Relaxed structures: HfZr5N6

Biaxial strain was applied to HfZr5N6 in the (010) plane. Positive strain is tensile. Indices refer to the conventional cell of the ordered crystal (C2/m). On the cubic axes of the simpler crystal in which Zr and Hf aren't told apart, (010) is of the type {110}. The atoms and the rest of the lattice relaxed, so that the only stress is the imposed one.

HfZr5N6 (C2/m), relaxed in r2SCAN (VASP):
{"group": "C2/m", "cell": {"a": 16.826, "b": 3.231, "c": 5.606, "beta": 109.45}, "sites": [["Hf", "2a", 0, 0, 0], ["N", "4i", 0.0805, 0.5, 0.9201], ["N", "4i", 0.0818, 0, 0.4087], ["N", "4i", 0.2498, 0, 0.249], ["Zr", "2d", 0, 0.5, 0.5], ["Zr", "4i", 0.1665, 0, 0.8323], ["Zr", "4i", 0.1672, 0.5, 0.3344]]}

HfZr5N6 (C2/m), -0.75% biaxial strain in the (010) plane, relaxed in r2SCAN (VASP):
{"group": "C2/m", "cell": {"a": 16.698, "b": 3.249, "c": 5.565, "beta": 109.45}, "sites": [["Hf", "2a", 0, 0, 0], ["N", "4i", 0.0806, 0.5, 0.9199], ["N", "4i", 0.0819, 0, 0.409], ["N", "4i", 0.2499, 0, 0.2492], ["Zr", "2d", 0, 0.5, 0.5], ["Zr", "4i", 0.1665, 0, 0.8324], ["Zr", "4i", 0.1672, 0.5, 0.3342]]}

HfZr5N6 (C2/m), -0.75% biaxial strain in the (010) plane, relaxed in PBEsol (VASP):
{"group": "C2/m", "cell": {"a": 16.584, "b": 3.227, "c": 5.525, "beta": 109.44}, "sites": [["Hf", "2a", 0, 0, 0], ["N", "4i", 0.081, 0.5, 0.9192], ["N", "4i", 0.0822, 0, 0.4106], ["N", "4i", 0.25, 0.5, 0.7507], ["Zr", "2d", 0, 0.5, 0.5], ["Zr", "4i", 0.1665, 0, 0.8327], ["Zr", "4i", 0.1671, 0.5, 0.3339]]}

HfZr5N6 (C2/m), +0.75% biaxial strain in the (010) plane, relaxed in r2SCAN (VASP):
{"group": "C2/m", "cell": {"a": 16.95, "b": 3.215, "c": 5.649, "beta": 109.45}, "sites": [["Hf", "2a", 0, 0, 0], ["N", "4i", 0.0804, 0.5, 0.9203], ["N", "4i", 0.0817, 0, 0.4083], ["N", "4i", 0.2497, 0, 0.2488], ["Zr", "2d", 0, 0.5, 0.5], ["Zr", "4i", 0.1664, 0, 0.8321], ["Zr", "4i", 0.1673, 0.5, 0.3346]]}

HfZr5N6 (C2/m), +0.75% biaxial strain in the (010) plane, relaxed in PBEsol (VASP):
{"group": "C2/m", "cell": {"a": 16.835, "b": 3.193, "c": 5.608, "beta": 109.44}, "sites": [["Hf", "2a", 0, 0, 0], ["N", "4i", 0.0809, 0.5, 0.9195], ["N", "4i", 0.0821, 0, 0.4101], ["N", "4i", 0.2499, 0, 0.2492], ["Zr", "2d", 0, 0.5, 0.5], ["Zr", "4i", 0.1664, 0, 0.8326], ["Zr", "4i", 0.1671, 0.5, 0.3341]]}

HfZr5N6 (C2/m), +1.5% biaxial strain in the (010) plane, relaxed in r2SCAN (VASP):
{"group": "C2/m", "cell": {"a": 17.076, "b": 3.199, "c": 5.691, "beta": 109.45}, "sites": [["Hf", "2a", 0, 0, 0], ["N", "4i", 0.0803, 0.5, 0.9206], ["N", "4i", 0.0817, 0, 0.4079], ["N", "4i", 0.2496, 0, 0.2486], ["Zr", "2d", 0, 0.5, 0.5], ["Zr", "4i", 0.1664, 0, 0.8319], ["Zr", "4i", 0.1673, 0.5, 0.3349]]}

HfZr5N6 (C2/m), +1.5% biaxial strain in the (010) plane, relaxed in PBEsol (VASP):
{"group": "C2/m", "cell": {"a": 16.96, "b": 3.177, "c": 5.65, "beta": 109.44}, "sites": [["Hf", "2a", 0, 0, 0], ["N", "4i", 0.0809, 0.5, 0.9196], ["N", "4i", 0.082, 0, 0.4098], ["N", "4i", 0.2499, 0, 0.2491], ["Zr", "2d", 0, 0.5, 0.5], ["Zr", "4i", 0.1664, 0, 0.8325], ["Zr", "4i", 0.1672, 0.5, 0.3343]]}

HfZr5N6 (C2/m), +1.5% biaxial strain in the (010) plane, other dimensions held, relaxed in r2SCAN (VASP):
{"group": "C2/m", "cell": {"a": 17.076, "b": 3.231, "c": 5.691, "beta": 109.45}, "sites": [["Hf", "2a", 0, 0, 0], ["N", "4i", 0.0803, 0.5, 0.9205], ["N", "4i", 0.0817, 0, 0.408], ["N", "4i", 0.2497, 0, 0.2489], ["Zr", "2d", 0, 0.5, 0.5], ["Zr", "4i", 0.1665, 0, 0.8322], ["Zr", "4i", 0.1673, 0.5, 0.3347]]}

HfZr5N6 (C2/m), +1.5% biaxial strain in the (010) plane, other dimensions held, relaxed in PBEsol (VASP):
{"group": "C2/m", "cell": {"a": 16.96, "b": 3.21, "c": 5.65, "beta": 109.44}, "sites": [["Hf", "2a", 0, 0, 0], ["N", "4i", 0.0808, 0.5, 0.9196], ["N", "4i", 0.082, 0, 0.4098], ["N", "4i", 0.2499, 0, 0.2492], ["Zr", "2d", 0, 0.5, 0.5], ["Zr", "4i", 0.1665, 0, 0.8326], ["Zr", "4i", 0.1671, 0.5, 0.3342]]}
